Relaxed structures from a DFT study of Hf on Ga's site in GaSb (F-43m)

They can include metastable forms and reference structures, such as a clean host or a free molecule. Learned potentials proposed many of the starting structures, and made any amorphous part.

A periodic cell (Ga63HfSb64, charge -1, atomic moments summing to 1.1 μB), relaxed in r2SCAN+rVV10:
128
Lattice="-12.2093 0 12.2093 0 12.2093 12.2093 -12.2093 12.2093 0" pbc="T T T"
Ga -6.099 3.064 3.061
Ga -9.159 6.118 3.055
Sb -10.7 10.705 4.533
Sb -13.739 13.744 4.548
Sb -4.576 4.601 4.585
Sb -7.635 7.657 4.577
Ga -3.053 3.044 6.093
Ga -9.15 3.066 6.114
Ga -6.114 6.122 6.1
Ga -0.033 6.078 6.088
Ga -9.189 9.181 6.085
Ga -3.056 9.174 6.13
Ga -12.228 12.205 6.076
Ga -6.134 12.201 6.095
Ga -9.172 15.252 6.087
Sb -7.627 4.602 7.639
Sb -10.69 7.639 7.628
Sb -4.585 7.642 7.635
Sb -13.74 10.687 7.628
Sb -7.646 10.681 7.64
Sb -16.796 13.739 7.629
Sb -10.7 13.731 7.621
Sb -13.756 16.79 7.646
Ga -12.227 3.016 9.219
Ga -6.114 3.051 9.164
Ga -15.261 6.101 9.164
Ga -9.167 6.117 9.167
Ga -3.07 6.125 9.167
Ga -12.218 9.159 9.156
Ga -6.095 9.165 9.167
Ga -15.268 12.208 9.153
Ga -9.17 12.216 9.159
Ga -12.214 15.258 9.158
Ga -6.109 15.277 9.173
Ga -9.145 18.303 9.171
Sb -10.672 4.579 10.692
Sb -13.735 7.633 10.688
Sb -7.633 7.643 10.691
Sb -16.792 10.689 10.684
Sb -10.689 10.685 10.687
Sb -4.588 10.706 10.718
Sb -13.742 13.736 10.686
Sb -7.635 13.736 10.689
Sb -19.861 13.755 10.691
Sb -16.793 16.79 10.687
Sb -10.687 16.785 10.688
Sb -13.745 19.826 10.731
Hf -1.415 10.761 10.759
Ga -18.307 6.101 12.208
Ga -12.216 6.089 12.21
Ga -6.16 6.057 12.21
Ga -15.267 9.158 12.206
Ga -9.168 9.157 12.22
Ga -18.342 12.206 12.202
Ga -12.213 12.21 12.213
Ga -15.273 15.254 12.217
Ga -9.156 15.262 12.219
Ga -12.182 18.314 12.246
Ga -6.101 12.241 12.251
Ga -21.477 15.167 12.272
Ga -15.318 21.327 12.365
Sb -23.163 13.536 13.478
Sb -13.739 4.576 13.747
Sb -16.797 7.646 13.739
Sb -10.692 7.626 13.742
Sb -19.886 10.706 13.728
Sb -13.74 10.687 13.739
Sb -7.635 10.687 13.741
Sb -16.806 13.732 13.738
Sb -10.686 13.736 13.74
Sb -19.895 16.742 13.726
Sb -13.739 16.784 13.738
Sb -7.63 16.795 13.741
Sb -10.676 19.862 13.743
Sb -13.634 23.007 13.653
Sb -4.562 13.756 13.752
Sb -16.86 19.779 13.781
Ga -21.491 12.306 15.14
Ga -18.337 9.187 15.241
Ga -24.365 15.178 15.162
Ga -12.258 21.381 15.228
Ga -15.25 24.385 15.234
Ga -15.259 6.117 15.256
Ga -12.21 9.162 15.266
Ga -6.135 9.155 15.291
Ga -15.265 12.217 15.265
Ga -9.152 12.214 15.268
Ga -18.346 15.247 15.27
Ga -12.207 15.265 15.268
Ga -21.39 18.285 15.27
Ga -15.264 18.291 15.287
Sb -13.746 7.651 16.797
Sb -16.791 10.688 16.789
Sb -10.681 10.69 16.79
Sb -19.889 13.706 16.76
Sb -13.732 13.74 16.794
Sb -7.627 13.744 16.795
Sb -22.932 16.755 16.768
Sb -16.804 16.767 16.797
Sb -10.682 16.795 16.793
Sb -19.868 19.824 16.799
Sb -13.74 19.84 16.792
Sb -16.788 22.889 16.787
Ga -9.157 9.166 18.321
Ga -12.162 12.253 18.32
Ga -15.254 15.267 18.329
Ga -18.321 18.307 18.321
Ga -12.219 18.305 18.328
Ga -15.269 21.359 18.318
Ga -18.318 24.412 18.317
Sb -13.718 10.739 19.822
Sb -16.808 13.739 19.84
Sb -19.854 16.775 19.836
Sb -22.886 19.804 19.819
Sb -16.791 19.833 19.844
Sb -10.663 13.761 19.867
Sb -13.727 16.769 19.874
Sb -19.849 22.897 19.856
Ga -15.211 12.401 21.424
Ga -24.271 21.378 21.355
Ga -18.312 21.362 21.366
Ga -21.386 24.401 21.397
Sb -16.766 16.775 22.907
Sb -19.839 19.845 22.895
Sb -22.957 23.082 23.058
Sb -13.462 13.656 23.169
Ga -15.213 15.222 24.395
Ga -21.404 21.39 24.37

A periodic cell (Ga63HfSb64, atomic moments summing to 0.6 μB), relaxed in r2SCAN+rVV10:
128
Lattice="-12.2093 0 12.2093 0 12.2093 12.2093 -12.2093 12.2093 0" pbc="T T T"
Ga -6.099 3.067 3.063
Ga -9.152 6.115 3.058
Sb -10.682 10.715 4.546
Sb -4.571 4.598 4.584
Sb -7.63 7.654 4.576
Sb -13.729 13.743 4.551
Ga -3.053 3.042 6.092
Ga -9.147 3.066 6.112
Ga -0.018 6.047 6.054
Ga -12.21 6.098 6.119
Ga -6.112 6.113 6.095
Ga -15.263 9.152 6.112
Ga -9.179 9.174 6.086
Ga -3.059 9.156 6.111
Ga -12.22 12.207 6.085
Ga -6.115 12.189 6.093
Ga -9.151 15.244 6.091
Sb -7.624 4.598 7.637
Sb -10.686 7.642 7.629
Sb -4.581 7.636 7.627
Sb -13.735 10.688 7.629
Sb -7.638 10.682 7.631
Sb -16.792 13.732 7.625
Sb -10.686 13.729 7.625
Sb -13.738 16.784 7.635
Ga -3.059 6.12 9.148
Ga -6.099 9.156 9.147
Ga -12.211 3.024 9.212
Ga -6.114 3.043 9.154
Ga -15.254 6.1 9.165
Ga -9.161 6.116 9.159
Ga -18.307 9.152 9.156
Ga -12.214 9.16 9.157
Ga -15.263 12.207 9.154
Ga -9.159 12.211 9.161
Ga -12.205 15.253 9.154
Ga -6.089 15.261 9.176
Ga -9.121 18.281 9.178
Sb -10.661 4.579 10.694
Sb -13.73 7.632 10.686
Sb -7.624 7.641 10.685
Sb -16.788 10.688 10.683
Sb -10.681 10.683 10.686
Sb -4.592 10.694 10.714
Sb -19.864 13.743 10.689
Sb -13.733 13.734 10.683
Sb -7.629 13.737 10.688
Sb -16.781 16.783 10.678
Sb -10.688 16.787 10.688
Sb -13.724 19.878 10.692
Hf -1.408 10.749 10.8
Ga -15.208 3.022 12.206
Ga -6.152 6.047 12.187
Ga -18.3 6.098 12.21
Ga -12.21 6.091 12.206
Ga -15.26 9.159 12.204
Ga -9.158 9.155 12.215
Ga -18.328 12.208 12.199
Ga -12.207 12.207 12.211
Ga -15.261 15.254 12.211
Ga -9.153 15.266 12.222
Ga -12.18 18.33 12.237
Ga -6.102 12.244 12.256
Ga -21.463 15.17 12.27
Ga -15.365 21.332 12.377
Sb -23.14 13.538 13.485
Sb -16.785 7.64 13.732
Sb -10.681 7.623 13.735
Sb -19.868 10.715 13.737
Sb -13.731 10.683 13.737
Sb -7.631 10.685 13.74
Sb -16.789 13.731 13.732
Sb -10.679 13.734 13.739
Sb -19.876 16.735 13.723
Sb -13.729 16.787 13.731
Sb -7.627 16.796 13.741
Sb -10.672 19.865 13.748
Sb -13.644 22.988 13.661
Sb -13.723 4.577 13.754
Sb -4.561 13.758 13.753
Sb -16.856 19.745 13.787
Ga -18.327 9.174 15.238
Ga -21.473 12.312 15.153
Ga -24.358 15.171 15.161
Ga -12.231 21.389 15.246
Ga -15.254 24.394 15.242
Ga -15.255 6.115 15.257
Ga -12.2 9.155 15.259
Ga -6.12 9.159 15.28
Ga -15.254 12.211 15.259
Ga -9.148 12.215 15.27
Ga -18.325 15.245 15.265
Ga -12.195 15.265 15.266
Ga -21.374 18.281 15.253
Ga -15.241 18.281 15.295
Sb -22.903 16.734 16.75
Sb -13.73 7.643 16.794
Sb -16.783 10.683 16.78
Sb -10.678 10.686 16.788
Sb -19.862 13.71 16.762
Sb -13.729 13.738 16.79
Sb -7.625 13.746 16.793
Sb -16.793 16.765 16.8
Sb -10.677 16.796 16.793
Sb -19.846 19.816 16.78
Sb -13.733 19.847 16.792
Sb -16.783 22.887 16.786
Ga -9.136 9.16 18.297
Ga -12.162 12.244 18.318
Ga -6.108 12.205 18.311
Ga -15.242 15.263 18.328
Ga -18.308 18.309 18.32
Sb -13.7 10.692 19.83
Sb -16.788 13.726 19.838
Sb -19.827 16.764 19.835
Sb -22.837 19.743 19.77
Sb -16.783 19.834 19.845
Sb -19.842 22.887 19.845
Sb -10.664 13.757 19.86
Sb -13.722 16.77 19.873
Ga -24.244 21.328 21.264
Ga -15.187 12.4 21.442
Ga -21.385 24.394 21.378
Sb -16.756 16.77 22.906
Sb -19.836 19.848 22.897
Sb -22.967 22.986 22.987
Sb -13.441 13.671 23.187
Ga -21.38 21.388 24.402

A periodic cell (Ga63HfSb64, charge +1), relaxed in r2SCAN+rVV10:
128
Lattice="-12.2093 0 12.2093 0 12.2093 12.2093 -12.2093 12.2093 0" pbc="T T T"
Ga -3.087 3.084 0.031
Ga -6.095 6.096 0.013
Ga -9.106 9.107 0.021
Ga -3.1 0.02 3.1
Ga -6.113 3.061 3.062
Ga -0.028 3.083 3.087
Ga -9.151 6.101 3.06
Ga -3.059 6.113 3.061
Ga -12.189 9.106 3.103
Ga -6.1 9.152 3.061
Ga -9.12 12.184 3.089
Sb -4.577 4.578 4.579
Sb -7.628 7.629 4.581
Sb -10.686 10.681 4.591
Sb -13.741 13.734 4.591
Ga -6.104 0.01 6.106
Ga -9.151 3.06 6.099
Ga -3.058 3.06 6.112
Ga -12.198 6.096 6.116
Ga -6.105 6.101 6.105
Ga -0.009 6.095 6.096
Ga -15.258 9.159 6.115
Ga -9.15 9.153 6.109
Ga -3.058 9.153 6.102
Ga -12.212 12.209 6.115
Ga -6.105 12.2 6.105
Ga -9.16 15.258 6.113
Sb -7.631 4.578 7.632
Sb -10.683 7.633 7.632
Sb -4.58 7.628 7.629
Sb -13.734 10.682 7.637
Sb -7.632 10.685 7.633
Sb -16.784 13.734 7.633
Sb -10.684 13.732 7.634
Sb -13.733 16.786 7.634
Ga -9.109 0.019 9.113
Ga -12.181 3.084 9.125
Ga -0.017 9.108 9.11
Ga -3.088 12.184 9.122
Ga -6.096 3.061 9.151
Ga -15.257 6.112 9.162
Ga -9.149 6.113 9.151
Ga -3.057 6.102 9.152
Ga -18.305 9.159 9.163
Ga -12.206 9.158 9.16
Ga -6.108 9.153 9.151
Ga -15.259 12.211 9.16
Ga -9.159 12.207 9.16
Ga -12.21 15.259 9.16
Ga -6.111 15.258 9.162
Ga -9.16 18.306 9.162
Sb -10.68 4.592 10.681
Sb -13.733 7.635 10.685
Sb -7.63 7.633 10.685
Sb -16.781 10.682 10.684
Sb -10.684 10.684 10.686
Sb -4.592 10.68 10.688
Sb -19.825 13.735 10.677
Sb -13.734 13.734 10.685
Sb -7.634 13.732 10.685
Sb -16.784 16.787 10.686
Sb -10.685 16.784 10.686
Sb -13.736 19.829 10.683
Ga -9.122 3.083 12.18
Ga -12.21 6.112 12.21
Ga -6.114 6.095 12.2
Ga -3.1 9.108 12.191
Ga -15.259 9.158 12.213
Ga -9.159 9.158 12.208
Ga -18.304 12.208 12.207
Ga -12.209 12.21 12.21
Ga -6.113 12.21 12.214
Ga -15.26 15.259 12.209
Ga -9.159 15.259 12.212
Ga -12.209 18.308 12.211
Hf -12.209 24.388 12.211
Sb -13.738 4.592 13.739
Sb -16.786 7.633 13.736
Sb -10.685 7.635 13.734
Sb -19.825 10.68 13.734
Sb -13.733 10.684 13.734
Sb -7.635 10.682 13.735
Sb -16.784 13.732 13.734
Sb -10.684 13.734 13.735
Sb -4.592 13.736 13.745
Sb -19.836 16.791 13.744
Sb -13.733 16.784 13.734
Sb -7.633 16.786 13.735
Sb -16.811 19.816 13.745
Sb -10.68 19.829 13.738
Sb -22.823 13.802 13.803
Sb -13.822 22.804 13.826
Ga -9.161 6.112 15.258
Ga -12.211 9.158 15.26
Ga -6.113 9.159 15.259
Ga -15.259 12.207 15.26
Ga -9.159 12.211 15.26
Ga -18.306 15.258 15.259
Ga -12.208 15.259 15.261
Ga -15.258 18.306 15.258
Sb -13.734 7.633 16.788
Sb -16.785 10.685 16.787
Sb -10.683 10.683 16.784
Sb -19.829 13.743 16.799
Sb -13.733 13.732 16.785
Sb -7.633 13.733 16.787
Sb -22.883 16.792 16.792
Sb -16.787 16.789 16.787
Sb -10.685 16.786 16.786
Sb -19.838 19.839 16.788
Sb -13.745 19.815 16.813
Sb -16.807 22.88 16.808
Ga -9.16 9.158 18.306
Ga -12.205 12.21 18.308
Ga -15.259 15.258 18.307
Ga -18.313 18.314 18.315
Sb -13.731 10.68 19.828
Sb -16.798 13.743 19.83
Sb -10.675 13.735 19.831
Sb -19.84 16.789 19.842
Sb -13.744 16.791 19.837
Sb -22.883 19.815 19.816
Sb -16.788 19.839 19.841
Sb -19.82 22.879 19.822
Sb -13.804 13.803 22.827
Sb -22.805 22.805 22.809
Sb -16.792 16.792 22.885
Sb -19.815 19.815 22.885

A periodic cell (Ga63HfSb64, charge -1, atomic moments summing to 1.1 μB), relaxed in r2SCAN+rVV10:
128
Lattice="-12.2093 0 12.2093 0 12.2093 12.2093 -12.2093 12.2093 0" pbc="T T T"
Ga -6.103 3.058 3.058
Ga -9.161 6.113 3.056
Sb -10.688 10.696 4.549
Sb -13.73 13.743 4.547
Sb -4.576 4.583 4.582
Sb -7.634 7.641 4.58
Ga -9.156 3.058 6.114
Ga -12.219 6.106 6.113
Ga -6.114 6.106 6.101
Ga -0.019 6.084 6.089
Ga -9.181 9.174 6.091
Ga -3.06 9.162 6.116
Ga -12.223 12.21 6.081
Ga -6.133 12.2 6.09
Ga -15.259 15.247 6.094
Ga -9.166 15.262 6.1
Sb -7.63 4.583 7.639
Sb -10.684 7.632 7.633
Sb -4.586 7.633 7.629
Sb -13.738 10.688 7.628
Sb -7.638 10.678 7.635
Sb -16.795 13.738 7.63
Sb -10.694 13.732 7.624
Sb -13.748 16.784 7.636
Ga -15.266 6.104 9.163
Ga -9.174 6.099 9.17
Ga -3.066 6.113 9.159
Ga -18.317 9.158 9.16
Ga -12.218 9.159 9.154
Ga -6.103 9.157 9.162
Ga -15.271 12.209 9.155
Ga -9.166 12.215 9.156
Ga -18.33 15.249 9.17
Ga -12.213 15.26 9.158
Ga -6.113 15.283 9.178
Ga -9.15 18.314 9.176
Sb -10.681 4.563 10.7
Sb -13.738 7.633 10.686
Sb -7.637 7.631 10.684
Sb -16.796 10.691 10.688
Sb -10.686 10.681 10.683
Sb -4.611 10.692 10.72
Sb -13.742 13.734 10.686
Sb -7.637 13.737 10.686
Sb -19.875 13.751 10.701
Sb -16.795 16.784 10.686
Sb -10.691 16.787 10.689
Sb -13.735 19.82 10.708
Hf -1.459 10.777 10.75
Ga -18.314 6.111 12.209
Ga -12.217 6.096 12.21
Ga -6.146 6.07 12.211
Ga -15.272 9.159 12.208
Ga -9.164 9.156 12.217
Ga -18.346 12.211 12.207
Ga -12.214 12.208 12.212
Ga -6.109 12.249 12.25
Ga -15.271 15.258 12.218
Ga -9.16 15.266 12.216
Ga -12.185 18.323 12.244
Ga -21.474 15.176 12.3
Ga -15.281 21.355 12.364
Sb -23.126 13.511 13.513
Sb -13.576 23.053 13.649
Sb -13.725 4.562 13.743
Sb -16.792 7.634 13.743
Sb -10.688 7.626 13.741
Sb -19.876 10.699 13.744
Sb -13.743 10.682 13.739
Sb -7.637 10.686 13.739
Sb -16.806 13.732 13.737
Sb -10.687 13.734 13.738
Sb -19.884 16.751 13.737
Sb -13.738 16.787 13.736
Sb -7.63 16.792 13.739
Sb -10.673 19.864 13.749
Sb -4.557 13.751 13.751
Sb -16.838 19.797 13.767
Ga -18.333 9.176 15.247
Ga -21.468 12.296 15.172
Ga -24.34 15.178 15.17
Ga -12.251 21.397 15.23
Ga -15.235 24.383 15.229
Ga -15.256 6.1 15.251
Ga -12.212 9.16 15.265
Ga -6.121 9.167 15.284
Ga -15.27 12.216 15.263
Ga -9.158 12.215 15.269
Ga -18.339 15.254 15.273
Ga -12.212 15.266 15.267
Ga -21.379 18.301 15.273
Ga -15.26 18.305 15.282
Sb -13.744 7.634 16.79
Sb -16.792 10.683 16.789
Sb -10.686 10.687 16.79
Sb -19.879 13.717 16.771
Sb -13.738 13.737 16.79
Sb -7.629 13.738 16.794
Sb -22.916 16.759 16.769
Sb -16.798 16.777 16.793
Sb -10.685 16.791 16.794
Sb -19.855 19.835 16.796
Sb -13.736 19.848 16.786
Sb -16.782 22.895 16.786
Ga -9.153 9.172 18.322
Ga -12.177 12.25 18.319
Ga -15.251 15.276 18.321
Ga -18.319 18.314 18.32
Ga -15.268 21.364 18.318
Ga -18.319 24.411 18.321
Sb -13.719 10.704 19.816
Sb -16.826 13.762 19.818
Sb -19.85 16.787 19.844
Sb -22.882 19.811 19.82
Sb -16.792 19.837 19.844
Sb -10.674 13.753 19.867
Sb -13.727 16.78 19.864
Sb -19.854 22.902 19.864
Ga -15.269 12.366 21.374
Ga -12.24 15.23 21.415
Ga -24.276 21.377 21.376
Ga -21.409 24.392 21.412
Sb -16.776 16.784 22.909
Sb -19.849 19.854 22.902
Sb -13.538 13.652 23.096
Sb -22.984 23.09 23.095
Ga -15.225 15.231 24.391
Ga -21.405 21.405 24.385

A periodic cell (Ga63HfSb64, atomic moments summing to 0.6 μB), relaxed in r2SCAN+rVV10:
128
Lattice="-12.2093 0 12.2093 0 12.2093 12.2093 -12.2093 12.2093 0" pbc="T T T"
Ga -12.223 9.186 3.034
Ga -6.099 3.062 3.059
Ga -9.151 6.11 3.058
Sb -13.716 13.742 4.548
Sb -4.571 4.584 4.581
Sb -7.629 7.641 4.578
Sb -10.671 10.707 4.552
Ga -9.15 3.062 6.109
Ga -12.208 6.106 6.111
Ga -6.112 6.104 6.097
Ga -0.011 6.061 6.06
Ga -3.067 9.147 6.099
Ga -15.259 9.155 6.111
Ga -9.176 9.168 6.09
Ga -12.214 12.207 6.087
Ga -6.116 12.195 6.092
Ga -15.257 15.246 6.091
Sb -7.627 4.583 7.635
Sb -10.682 7.634 7.633
Sb -4.584 7.629 7.624
Sb -13.732 10.688 7.63
Sb -7.636 10.681 7.629
Sb -16.789 13.733 7.627
Sb -10.684 13.73 7.624
Sb -13.736 16.783 7.629
Ga -3.057 6.116 9.147
Ga -6.106 9.151 9.142
Ga -12.215 3.027 9.199
Ga -15.256 6.101 9.162
Ga -9.167 6.101 9.162
Ga -18.308 9.156 9.159
Ga -12.213 9.16 9.157
Ga -15.263 12.209 9.156
Ga -9.159 12.212 9.158
Ga -18.325 15.246 9.159
Ga -12.206 15.256 9.154
Ga -6.095 15.27 9.181
Ga -9.126 18.288 9.181
Sb -10.664 4.563 10.704
Sb -13.733 7.63 10.685
Sb -7.632 7.633 10.681
Sb -16.789 10.688 10.686
Sb -10.681 10.682 10.682
Sb -4.596 10.673 10.717
Sb -19.867 13.742 10.698
Sb -13.734 13.734 10.683
Sb -7.629 13.735 10.686
Sb -16.785 16.784 10.678
Sb -10.691 16.786 10.687
Sb -13.73 19.874 10.689
Hf -1.436 10.772 10.781
Ga -15.216 3.028 12.205
Ga -18.306 6.105 12.211
Ga -12.21 6.095 12.206
Ga -6.149 6.057 12.193
Ga -21.383 9.186 12.2
Ga -15.262 9.16 12.204
Ga -9.161 9.157 12.211
Ga -18.33 12.209 12.205
Ga -12.21 12.207 12.21
Ga -6.102 12.245 12.25
Ga -15.263 15.256 12.211
Ga -9.156 15.265 12.218
Ga -12.186 18.337 12.234
Ga -21.455 15.174 12.293
Ga -15.341 21.332 12.386
Sb -23.103 13.522 13.52
Sb -13.608 23.004 13.645
Sb -16.783 7.634 13.736
Sb -10.682 7.625 13.734
Sb -19.863 10.707 13.747
Sb -13.735 10.68 13.737
Sb -7.633 10.682 13.735
Sb -16.792 13.731 13.734
Sb -10.682 13.73 13.736
Sb -19.871 16.744 13.733
Sb -13.73 16.786 13.727
Sb -7.626 16.79 13.738
Sb -13.709 4.564 13.753
Sb -4.555 13.75 13.752
Sb -16.851 19.753 13.79
Sb -10.668 19.86 13.751
Ga -15.254 6.1 15.25
Ga -18.325 9.168 15.243
Ga -21.449 12.302 15.178
Ga -24.33 15.173 15.171
Ga -15.235 24.389 15.235
Ga -12.205 9.157 15.258
Ga -6.116 9.168 15.281
Ga -15.259 12.212 15.259
Ga -9.151 12.216 15.268
Ga -18.319 15.252 15.267
Ga -12.201 15.266 15.262
Ga -21.369 18.298 15.257
Ga -15.238 18.284 15.294
Sb -13.736 7.631 16.783
Sb -16.787 10.681 16.781
Sb -10.681 10.683 16.786
Sb -19.853 13.717 16.771
Sb -13.732 13.736 16.786
Sb -7.627 13.742 16.79
Sb -22.891 16.744 16.757
Sb -16.788 16.767 16.8
Sb -10.68 16.791 16.791
Sb -19.84 19.823 16.786
Sb -13.728 19.85 16.785
Sb -16.775 22.892 16.787
Ga -9.139 9.165 18.304
Ga -12.169 12.247 18.312
Ga -6.107 12.206 18.312
Ga -21.359 15.25 18.307
Ga -15.238 15.267 18.325
Ga -18.306 18.311 18.321
Sb -13.699 10.672 19.807
Sb -16.803 13.746 19.827
Sb -19.829 16.77 19.839
Sb -22.844 19.761 19.786
Sb -16.782 19.836 19.845
Sb -10.665 13.75 19.86
Sb -13.717 16.777 19.863
Sb -19.842 22.892 19.85
Ga -24.242 21.353 21.295
Ga -15.229 12.357 21.383
Ga -21.393 24.389 21.391
Sb -16.761 16.776 22.91
Sb -19.842 19.852 22.9
Sb -22.976 23.02 23.037
Sb -13.517 13.669 23.109

A periodic cell (Ga26HfSb27, charge +1), relaxed in HSE06:
54
Lattice="9.157 0 -9.157 0 9.157 -9.157 9.157 9.157 0" pbc="T T T"
Sb 10.687 10.714 -16.792
Sb 13.711 13.718 -16.778
Sb 16.655 16.675 -16.645
Ga 12.232 9.175 -15.239
Sb 10.695 13.719 -13.761
Sb 10.691 7.649 -13.726
Sb 7.641 10.696 -13.716
Sb 13.734 10.729 -13.737
Sb 16.778 13.724 -13.714
Sb 13.734 16.792 -13.735
Ga 6.109 6.118 -12.201
Ga 9.157 9.154 -12.199
Ga 15.237 9.172 -12.234
Ga 12.198 12.216 -12.195
Sb 10.828 16.674 -10.809
Sb 10.688 4.599 -10.684
Sb 7.634 7.634 -10.68
Sb 13.73 7.646 -10.687
Sb 4.601 10.694 -10.676
Sb 10.681 10.686 -10.681
Sb 16.759 10.752 -10.703
Sb 7.641 13.74 -10.675
Sb 13.753 13.724 -10.689
Ga 9.157 6.108 -9.156
Ga 6.116 9.155 -9.155
Ga 12.2 9.154 -9.157
Ga 9.159 12.201 -9.155
Hf 9.131 18.145 -9.181
Ga 6.082 3.082 -9.118
Ga 3.114 6.067 -9.117
Sb 7.63 4.598 -7.625
Sb 4.59 7.649 -7.619
Sb 10.68 7.633 -7.634
Sb 7.633 10.686 -7.633
Sb 13.712 10.692 -7.635
Sb 10.676 13.739 -7.634
Ga 6.06 0.064 -6.056
Ga 3.048 3.069 -6.103
Ga 9.136 3.069 -6.095
Ga 6.102 6.113 -6.093
Ga 12.207 6.117 -6.11
Ga 9.157 9.154 -6.113
Ga 6.12 12.217 -6.116
Ga 0.031 6.066 -6.04
Sb 4.579 4.583 -4.578
Sb 7.63 7.646 -4.582
Sb 10.673 10.692 -4.596
Ga 3.098 0.064 -3.094
Ga 0.031 3.082 -3.068
Ga 3.062 6.113 -3.058
Ga 9.139 6.063 -3.108
Ga 6.112 3.072 -3.048
Ga 3.067 3.071 -0.029
Ga 6.049 6.064 -0.024

A periodic cell (Ga26HfSb27, net moment 1 μB), relaxed in HSE06:
54
Lattice="9.157 0 -9.157 0 9.157 -9.157 9.157 9.157 0" pbc="T T T"
Ga 12.092 12.111 -18.261
Ga 15.152 15.226 -18.097
Sb 10.404 10.475 -17.049
Sb 16.859 16.871 -16.799
Sb 13.654 13.615 -16.717
Ga 12.097 9.282 -15.358
Ga 9.192 12.114 -15.362
Ga 9.148 6.124 -15.222
Ga 6.11 9.156 -15.233
Ga 15.296 12.2 -15.189
Ga 12.23 15.269 -15.224
Sb 10.737 13.615 -13.799
Sb 10.697 7.689 -13.736
Sb 7.645 10.717 -13.715
Sb 13.72 10.653 -13.733
Sb 16.811 13.737 -13.672
Sb 13.753 16.789 -13.694
Ga 9.368 15.225 -12.291
Ga 6.13 6.114 -12.162
Ga 12.222 6.161 -12.199
Ga 3.061 9.156 -12.173
Ga 9.164 9.176 -12.19
Ga 12.266 12.201 -12.156
Ga 9.176 3.047 -12.123
Ga 15.364 9.409 -12.088
Sb 10.693 10.7 -10.652
Sb 10.724 4.622 -10.648
Sb 7.651 7.659 -10.648
Sb 13.763 7.666 -10.616
Sb 4.586 10.718 -10.649
Sb 13.777 13.738 -10.637
Sb 7.656 13.807 -10.643
Sb 10.65 16.876 -10.578
Sb 17.112 10.655 -10.337
Ga 6.168 3.045 -9.118
Ga 3.072 6.126 -9.14
Ga 9.173 6.122 -9.126
Ga 6.112 9.176 -9.133
Ga 12.229 9.202 -9.086
Ga 9.194 12.237 -9.101
Sb 7.648 4.624 -7.576
Sb 10.705 7.644 -7.592
Sb 4.566 7.691 -7.597
Sb 7.648 10.697 -7.599
Sb 13.76 10.724 -7.58
Sb 10.701 13.781 -7.592
Ga 3.067 3.09 -6.067
Ga 6.102 6.162 -6.073
Ga 9.214 9.199 -6.062
Sb 4.591 4.633 -4.55
Sb 7.687 7.662 -4.526
Sb 10.715 10.722 -4.527
Ga 6.108 3.095 -3.034
Hf 7.794 7.723 -1.344

A periodic cell (Ga26HfSb27, charge -1, net moment 2 μB), relaxed in HSE06:
54
Lattice="9.157 0 -9.157 0 9.157 -9.157 9.157 9.157 0" pbc="T T T"
Ga 12.094 12.1 -18.247
Ga 15.199 15.203 -18.108
Sb 10.389 10.459 -17.057
Sb 16.871 16.878 -16.817
Sb 13.64 13.642 -16.722
Ga 12.091 9.263 -15.371
Ga 9.208 12.119 -15.353
Ga 9.133 6.118 -15.246
Ga 6.129 9.141 -15.242
Ga 15.277 12.209 -15.202
Ga 12.214 15.27 -15.203
Sb 10.684 13.673 -13.759
Sb 10.695 7.667 -13.74
Sb 7.644 10.718 -13.719
Sb 13.695 10.664 -13.747
Sb 16.818 13.724 -13.68
Sb 13.759 16.793 -13.694
Ga 6.133 6.103 -12.169
Ga 12.236 6.163 -12.182
Ga 3.077 9.159 -12.16
Ga 9.166 9.172 -12.198
Ga 12.24 12.219 -12.176
Ga 6.125 12.253 -12.181
Ga 9.351 15.274 -12.196
Ga 9.172 3.039 -12.117
Ga 15.332 9.406 -12.119
Sb 10.702 10.69 -10.654
Sb 10.728 4.614 -10.649
Sb 7.654 7.65 -10.649
Sb 13.778 7.67 -10.612
Sb 4.598 10.726 -10.65
Sb 13.772 13.731 -10.644
Sb 7.642 13.751 -10.591
Sb 10.674 16.976 -10.511
Sb 17.087 10.637 -10.37
Ga 3.056 6.129 -9.176
Ga 6.173 3.036 -9.143
Ga 9.174 6.11 -9.121
Ga 6.11 9.17 -9.129
Ga 12.242 9.193 -9.094
Ga 9.206 12.217 -9.094
Sb 7.642 4.61 -7.577
Sb 10.706 7.646 -7.593
Sb 4.566 7.667 -7.602
Sb 7.648 10.694 -7.593
Sb 13.773 10.719 -7.585
Sb 10.712 13.774 -7.596
Ga 3.08 3.086 -6.069
Ga 6.12 6.164 -6.063
Ga 9.217 9.206 -6.062
Sb 4.602 4.628 -4.543
Sb 7.67 7.707 -4.539
Sb 10.727 10.723 -4.523
Hf 7.79 7.733 -1.393

A periodic cell (Ga26HfSb27, charge -2, net moment 1 μB), relaxed in HSE06:
54
Lattice="9.157 0 -9.157 0 9.157 -9.157 9.157 9.157 0" pbc="T T T"
Ga 15.15 15.199 -18.206
Sb 10.532 10.645 -16.934
Sb 16.767 16.872 -16.929
Sb 13.734 13.603 -16.689
Ga 12.176 9.357 -15.285
Ga 18.224 15.331 -15.348
Ga 15.284 18.266 -15.252
Ga 12.235 15.208 -15.236
Ga 15.2 12.055 -15.108
Sb 10.65 7.684 -13.834
Sb 16.824 13.718 -13.783
Sb 7.621 10.711 -13.742
Sb 10.792 13.6 -13.728
Sb 13.765 16.761 -13.709
Sb 13.909 10.341 -13.568
Ga 12.17 6.161 -12.276
Ga 12.371 12.048 -12.265
Ga 9.276 15.193 -12.31
Ga 9.157 9.156 -12.226
Ga 15.275 15.168 -12.194
Ga 12.224 18.258 -12.184
Sb 16.161 11.095 -11.314
Sb 10.703 4.622 -10.692
Sb 7.612 7.627 -10.702
Sb 13.695 7.583 -10.651
Sb 4.572 10.705 -10.689
Sb 10.691 10.698 -10.698
Sb 7.631 13.828 -10.682
Sb 10.546 16.875 -10.693
Sb 13.688 13.72 -10.641
Hf 17.823 9.565 -9.653
Ga 9.155 6.127 -9.155
Ga 6.088 9.151 -9.152
Ga 9.131 12.225 -9.177
Ga 12.125 15.332 -9.239
Ga 12.174 3.049 -9.139
Ga 6.107 3.062 -9.085
Ga 12.209 9.166 -9.149
Sb 4.478 7.688 -7.653
Sb 10.65 13.79 -7.663
Sb 7.62 4.624 -7.605
Sb 10.711 7.619 -7.606
Sb 7.613 10.694 -7.619
Sb 13.732 10.679 -7.587
Ga 9.179 3.057 -6.135
Ga 6.035 6.163 -6.138
Ga 9.168 9.163 -6.104
Ga 12.179 12.238 -6.129
Sb 4.56 4.599 -4.593
Sb 7.677 7.568 -4.618
Sb 10.728 10.67 -4.576
Ga 0.071 3.06 -3.054
Ga 6.118 3.099 -3.035
Ga 7.01 8.265 -2.155
